Relaxed structures: Ag2HgSnSe2Te2

In Ag2HgSnSe2Te2, a fraction x of the Se atoms was replaced by S. Every composition used one cell of 16 atoms with 4 of these sites, and the atoms and the lattice relaxed.

Ag2HgSnSe2Te2 (Fmm2), relaxed in PBEsol (VASP):
{"group": "Fmm2", "cell": {"a": 8.721, "b": 8.915, "c": 12.382}, "sites": [["Ag", "8b", 0.25, 0.25, 0.4988], ["Hg", "4a", 0, 0, 0.7647], ["Se", "8d", 0.2426, 0, 0.3909], ["Sn", "4a", 0, 0, 0.2683], ["Te", "8c", 0, 0.2461, 0.1308]]}

Ag2HgSnSeSTe2 (Cm), relaxed in PBEsol (VASP):
{"group": "Cm", "cell": {"a": 8.576, "b": 8.856, "c": 7.472, "beta": 124.97}, "sites": [["Ag", "4b", 0.2517, 0.2356, 0.9873], ["Hg", "2a", 0.2578, 0.5, 0.5348], ["S", "2a", 0.1405, 0, 0.7716], ["Se", "2a", 0.1336, 0.5, 0.7961], ["Sn", "2a", 0.2622, 0, 0.5424], ["Te", "4b", 0.1383, 0.2461, 0.2645]]}

Ag2HgSnS2Te2 (Fmm2), relaxed in PBEsol (VASP):
{"group": "Fmm2", "cell": {"a": 8.427, "b": 8.79, "c": 12.168}, "sites": [["Ag", "8b", 0.25, 0.25, 0.4885], ["Hg", "4a", 0, 0, 0.7706], ["S", "8d", 0.2386, 0, 0.3924], ["Sn", "4a", 0, 0, 0.274], ["Te", "8c", 0, 0.2462, 0.1338]]}
